Relaxed structures: Pt2B

In Pt2B, one Pt atom in 16 was replaced by Ru or Ta. All runs used one cell of 24 atoms, in which the atoms and the lattice relaxed.

Pt2B (P63/mmc), relaxed in SOGGA11 (VASP):
{"group": "P6_3/mmc", "cell": {"a": 2.925, "c": 10.364}, "sites": [["B", "2d", "1/3", "2/3", 0.75], ["Pt", "4f", "1/3", "2/3", 0.1148]]}

Pt2B (P63/mmc), relaxed in HSEsol (our DFT code):
{"group": "P6_3/mmc", "cell": {"a": 2.887, "c": 10.301}, "sites": [["B", "2d", "1/3", "2/3", 0.75], ["Pt", "4f", "1/3", "2/3", 0.1159]]}

Ru substituting for Pt in Pt2B (P63/mmc), 1 in 16, relaxed in r2SCAN (our DFT code):
{"group": "P3m1", "cell": {"a": 5.808, "c": 10.407}, "sites": [["B", "1a", 0, 0, 0.2505], ["B", "1c", "2/3", "1/3", 0.7474], ["B", "3d", 0.162, 0.324, 0.7487], ["B", "3d", 0.5001, 0.0001, 0.2502], ["Pt", "1a", 0, 0, 0.8865], ["Pt", "1c", "2/3", "1/3", 0.1156], ["Pt", "1c", "2/3", "1/3", 0.3826], ["Pt", "3d", 0.0004, 0.5002, 0.884], ["Pt", "3d", 0.1662, 0.3324, 0.3857], ["Pt", "3d", 0.1665, 0.3329, 0.117], ["Pt", "3d", 0.5002, 0.0004, 0.6146], ["Ru", "1a", 0, 0, 0.6166]]}

Ru substituting for Pt in Pt2B (P63/mmc), 1 in 16, relaxed in PBEsol (our DFT code):
{"group": "P3m1", "cell": {"a": 5.75, "c": 10.419}, "sites": [["B", "1a", 0, 0, 0.2502], ["B", "1c", "2/3", "1/3", 0.7482], ["B", "3d", 0.0004, 0.5002, 0.2503], ["B", "3d", 0.162, 0.3239, 0.7484], ["Pt", "1a", 0, 0, 0.8869], ["Pt", "1c", "2/3", "1/3", 0.1151], ["Pt", "1c", "2/3", "1/3", 0.3841], ["Pt", "3d", 0.0006, 0.5003, 0.8849], ["Pt", "3d", 0.1659, 0.3318, 0.3865], ["Pt", "3d", 0.1665, 0.3331, 0.1159], ["Pt", "3d", 0.5001, 0.0003, 0.614], ["Ru", "1a", 0, 0, 0.6154]]}

Ru substituting for Pt in Pt2B (P63/mmc), 1 in 16, relaxed in SOGGA11 (VASP):
{"group": "P3m1", "cell": {"a": 5.792, "c": 10.474}, "sites": [["B", "1a", 0, 0, 0.2506], ["B", "1c", "2/3", "1/3", 0.7476], ["B", "3d", 0.1607, 0.3214, 0.7481], ["B", "3d", 0.5, 0.0001, 0.25], ["Pt", "1a", 0, 0, 0.8896], ["Pt", "1c", "2/3", "1/3", 0.1138], ["Pt", "1c", "2/3", "1/3", 0.3841], ["Pt", "3d", 0.0008, 0.5004, 0.885], ["Pt", "3d", 0.1661, 0.3323, 0.387], ["Pt", "3d", 0.1665, 0.333, 0.1156], ["Pt", "3d", 0.5001, 0.0001, 0.613], ["Ru", "1a", 0, 0, 0.6182]]}

Ru substituting for Pt in Pt2B (P63/mmc), 1 in 16, relaxed in r2SCAN+SOC (our DFT code):
{"group": "P3m1", "cell": {"a": 5.806, "c": 10.391}, "sites": [["B", "1a", 0, 0, 0.2505], ["B", "1c", "2/3", "1/3", 0.748], ["B", "3d", 0.1622, 0.3244, 0.7489], ["B", "3d", 0.5001, 0.0002, 0.2502], ["Pt", "1a", 0, 0, 0.8864], ["Pt", "1c", "2/3", "1/3", 0.1157], ["Pt", "1c", "2/3", "1/3", 0.3831], ["Pt", "3d", 0.0005, 0.5003, 0.8842], ["Pt", "3d", 0.1663, 0.3325, 0.3857], ["Pt", "3d", 0.1664, 0.3329, 0.1166], ["Pt", "3d", 0.5002, 0.0005, 0.6145], ["Ru", "1a", 0, 0, 0.6163]]}

Ru substituting for Pt in Pt2B (P63/mmc), 1 in 16, relaxed in HSE06 (our DFT code):
{"group": "P3m1", "cell": {"a": 5.778, "c": 10.407}, "sites": [["B", "1a", 0, 0, 0.2506], ["B", "1c", "2/3", "1/3", 0.7466], ["B", "3d", 0.1612, 0.3224, 0.7487], ["B", "3d", 0.5002, 0.0005, 0.2502], ["Pt", "1a", 0, 0, 0.8863], ["Pt", "1c", "2/3", "1/3", 0.1161], ["Pt", "1c", "2/3", "1/3", 0.3824], ["Pt", "3d", 0.0002, 0.5001, 0.8834], ["Pt", "3d", 0.1664, 0.3328, 0.117], ["Pt", "3d", 0.1665, 0.333, 0.3857], ["Pt", "3d", 0.5002, 0.0004, 0.615], ["Ru", "1a", 0, 0, 0.618]]}

Ru substituting for Pt in Pt2B (P63/mmc), 1 in 16, relaxed in HSEsol (our DFT code):
{"group": "P3m1", "cell": {"a": 5.731, "c": 10.359}, "sites": [["B", "1a", 0, 0, 0.2505], ["B", "1c", "2/3", "1/3", 0.747], ["B", "3d", 0.1612, 0.3224, 0.7485], ["B", "3d", 0.5001, 0.0003, 0.2503], ["Pt", "1a", 0, 0, 0.8865], ["Pt", "1c", "2/3", "1/3", 0.1158], ["Pt", "1c", "2/3", "1/3", 0.3832], ["Pt", "3d", 0.0003, 0.5002, 0.884], ["Pt", "3d", 0.1663, 0.3327, 0.3862], ["Pt", "3d", 0.1665, 0.3329, 0.1164], ["Pt", "3d", 0.5001, 0.0003, 0.6146], ["Ru", "1a", 0, 0, 0.6173]]}

Ta substituting for Pt in Pt2B (P63/mmc), 1 in 16, relaxed in r2SCAN (our DFT code):
{"group": "P3m1", "cell": {"a": 5.946, "c": 10.171}, "sites": [["B", "1a", 0, 0, 0.2448], ["B", "1c", "2/3", "1/3", 0.7467], ["B", "3d", 0.1755, 0.3511, 0.7605], ["B", "3d", 0.5046, 0.0093, 0.2474], ["Pt", "1a", 0, 0, 0.8637], ["Pt", "1c", "2/3", "1/3", 0.1156], ["Pt", "1c", "2/3", "1/3", 0.3823], ["Pt", "3d", 0.0053, 0.5027, 0.6163], ["Pt", "3d", 0.1676, 0.3352, 0.3871], ["Pt", "3d", 0.1678, 0.3356, 0.1189], ["Pt", "3d", 0.5027, 0.0055, 0.8875], ["Ta", "1a", 0, 0, 0.5938]]}

Ta substituting for Pt in Pt2B (P63/mmc), 1 in 16, relaxed in PBEsol (our DFT code):
{"group": "P3m1", "cell": {"a": 5.875, "c": 10.209}, "sites": [["B", "1a", 0, 0, 0.245], ["B", "1c", "2/3", "1/3", 0.7478], ["B", "3d", 0.1745, 0.349, 0.7589], ["B", "3d", 0.504, 0.0081, 0.2483], ["Pt", "1a", 0, 0, 0.8674], ["Pt", "1c", "2/3", "1/3", 0.1161], ["Pt", "1c", "2/3", "1/3", 0.3846], ["Pt", "3d", 0.0042, 0.5021, 0.6161], ["Pt", "3d", 0.1671, 0.3343, 0.3859], ["Pt", "3d", 0.1676, 0.3352, 0.1171], ["Pt", "3d", 0.5023, 0.0045, 0.8886], ["Ta", "1a", 0, 0, 0.5942]]}

Ta substituting for Pt in Pt2B (P63/mmc), 1 in 16, relaxed in SOGGA11 (VASP):
{"group": "P3m1", "cell": {"a": 5.945, "c": 10.213}, "sites": [["B", "1a", 0, 0, 0.2447], ["B", "1c", "2/3", "1/3", 0.7452], ["B", "3d", 0.1757, 0.3515, 0.7612], ["B", "3d", 0.5047, 0.0094, 0.2475], ["Pt", "1a", 0, 0, 0.8652], ["Pt", "1c", "2/3", "1/3", 0.115], ["Pt", "1c", "2/3", "1/3", 0.3842], ["Pt", "3d", 0.0067, 0.5033, 0.6153], ["Pt", "3d", 0.1679, 0.3358, 0.387], ["Pt", "3d", 0.1679, 0.3358, 0.1174], ["Pt", "3d", 0.5034, 0.0069, 0.8892], ["Ta", "1a", 0, 0, 0.5928]]}

Ta substituting for Pt in Pt2B (P63/mmc), 1 in 16, relaxed in r2SCAN+SOC (our DFT code):
{"group": "P3m1", "cell": {"a": 5.929, "c": 10.186}, "sites": [["B", "1a", 0, 0, 0.2446], ["B", "1c", "2/3", "1/3", 0.7468], ["B", "3d", 0.1747, 0.3495, 0.76], ["B", "3d", 0.5043, 0.0086, 0.2479], ["Pt", "1a", 0, 0, 0.8661], ["Pt", "1c", "2/3", "1/3", 0.1156], ["Pt", "1c", "2/3", "1/3", 0.383], ["Pt", "3d", 0.0054, 0.5027, 0.6162], ["Pt", "3d", 0.1671, 0.3343, 0.3866], ["Pt", "3d", 0.1679, 0.3357, 0.1181], ["Pt", "3d", 0.5027, 0.0054, 0.8876], ["Ta", "1a", 0, 0, 0.5945]]}

Ta substituting for Pt in Pt2B (P63/mmc), 1 in 16, relaxed in HSE06 (our DFT code):
{"group": "P3m1", "cell": {"a": 5.918, "c": 10.176}, "sites": [["B", "1a", 0, 0, 0.2441], ["B", "1c", "2/3", "1/3", 0.7473], ["B", "3d", 0.1769, 0.3538, 0.7613], ["B", "3d", 0.5051, 0.0102, 0.2468], ["Pt", "1a", 0, 0, 0.8615], ["Pt", "1c", "2/3", "1/3", 0.1158], ["Pt", "1c", "2/3", "1/3", 0.3817], ["Pt", "3d", 0.0054, 0.5027, 0.6167], ["Pt", "3d", 0.1678, 0.3356, 0.1197], ["Pt", "3d", 0.1679, 0.3357, 0.3873], ["Pt", "3d", 0.5027, 0.0054, 0.8873], ["Ta", "1a", 0, 0, 0.5927]]}

Ta substituting for Pt in Pt2B (P63/mmc), 1 in 16, relaxed in HSEsol (our DFT code):
{"group": "P3m1", "cell": {"a": 5.865, "c": 10.139}, "sites": [["B", "1a", 0, 0, 0.2443], ["B", "1c", "2/3", "1/3", 0.7473], ["B", "3d", 0.1763, 0.3526, 0.7608], ["B", "3d", 0.5049, 0.0098, 0.2473], ["Pt", "1a", 0, 0, 0.8636], ["Pt", "1c", "2/3", "1/3", 0.1159], ["Pt", "1c", "2/3", "1/3", 0.3829], ["Pt", "3d", 0.0053, 0.5027, 0.6164], ["Pt", "3d", 0.1677, 0.3354, 0.1185], ["Pt", "3d", 0.1678, 0.3356, 0.3868], ["Pt", "3d", 0.5027, 0.0053, 0.8879], ["Ta", "1a", 0, 0, 0.5927]]}
